Relaxed structures: BaBiO3

The crystal structure of BaBiO3 was changed from C2/m to Pm-3m, R-3 or Fm-3m. The composition was held, and the atoms and the lattice relaxed within each structure's symmetry.

BaBiO3 (C2/m), relaxed in PBEsol (Quantum ESPRESSO):
{"group": "C2/m", "cell": {"a": 10.614, "b": 6.134, "c": 6.199, "beta": 125.29}, "sites": [["Ba", "4i", 0.2488, 0, 0.7401], ["Bi", "2a", 0, 0, 0], ["Bi", "2d", 0, 0.5, 0.5], ["O", "4i", 0.2411, 0.5, 0.82], ["O", "8j", 0.0444, 0.2557, 0.3043]]}

BaBiO3 (Pm-3m), unstable to distortion according to a learned potential, relaxed in PBEsol (Quantum ESPRESSO):
{"group": "Pm-3m", "cell": {"a": 4.363}, "sites": [["Ba", "1b", 0.5, 0.5, 0.5], ["Bi", "1a", 0, 0, 0], ["O", "3d", 0, 0, 0.5]]}

BaBiO3 (Fm-3m), unstable to distortion according to a learned potential, relaxed in PBEsol (Quantum ESPRESSO):
{"group": "Fm-3m", "cell": {"a": 8.729}, "sites": [["Ba", "8c", 0.25, 0.25, 0.25], ["Bi", "4a", 0, 0, 0], ["Bi", "4b", 0, 0, 0.5], ["O", "24e", 0, 0, 0.2559]]}
